Trigonal PdNi2Ag2In from first principles

This crystal was derived from PdNi2Cu2In (P3m1; itself made from Ni2In by substitution) by replacing Cu by Ag.

How was it computed?
We optimised the atoms and lattice with plane-wave PBEsol in VASP, keeping the symmetry. For comparison we relaxed it with the machine-learned potential SevenNet-l3i5.

Computing times, on virtual CPUs of a shared Intel Xeon server
Method | k-points | One run
PBEsol (VASP) | 10×10×7 | 2.9 min on 1 CPU
RPA@r2SCAN (VASP) | n/a | 2.1 h on 16 CPUs
SevenNet-l3i5 | n/a | under 1 s on 1 CPU
One run is the wall time to compute the 6-atom cell from scratch, at fixed geometry with those k-points, plus any analysis of its bands, orbitals and charges, which differs between methods. The RPA's time for a cell covers about twenty starts of its program, on the primitive cell and several k-meshes, which count as one run.

A machine-learned potential finds that this structure, once disturbed, distorts and gains at least 29 meV per atom. The properties listed below are for a state with no moment on Ni. Optical values are for the mean permittivity over polarisations, from direct transitions, broadened by 0.1 eV or more, and lack excitons, local fields and phonons. They have a k-mesh of their own (16×16×12), which can leave them a few per cent off. Free electrons have Gaussian fillings of 0.2 eV here, and an assumed damping of 0.1 eV. In tests on known metals, the reflectance of orange or red light was typically 5 points off, but up to 30 in coloured ones such as copper and gold. In tests on known crystals, the index and extinction at 193 nm were typically 0.1 off, and at times 0.6. The density of states is a broadened average over interpolated bands, and can be 20% or more from the value at the Fermi level itself.

What does the calculation predict?
Property | PBEsol | SevenNet-l3i5
Formation energy (eV/atom) | 0.015 | 0.024
Volume per atom (Å³) | 14.68 | 15.75
Reflectance at 589 nm (%) | 60.5 | n/a
Refractive index at 589 nm | 2.45 | n/a
Extinction coefficient at 193 nm | 1.61 | n/a
Density of states at E_F (states/eV per atom) | 0.60 | n/a

It has no band gap in PBEsol, and the states at the Fermi level are mainly Ni d.

What is known of its stability?
At 0 K, SevenNet-l3i5 finds almost no stiffness against one strain. The RPA's numerical error is about 5 meV per atom in a crystal with a clear gap and 15 in one without, or at times three times that, so it doesn't resolve smaller differences. Its formation energies count from magnetic elements whose own energies can be 0.1 to 0.2 eV per atom off. In RPA@r2SCAN (VASP), at the PBEsol geometry and so with some strain energy, this crystal's formation energy from the elements is −0.014 eV/atom.

Where are the atoms?
The crystal is trigonal (P3m1). Its primitive cell in POSCAR format:
PdNi2Ag2In
1.0
4.325 0 0
-2.1625 3.7455 0
0 0 5.4363
Ni Ag Pd In
2 2 1 1
Direct
0.3333 0.6667 0.4939
0 0 0.8413
0.3333 0.6667 0.9898
0.6667 0.3333 0.1614
0 0 0.3562
0.6667 0.3333 0.6573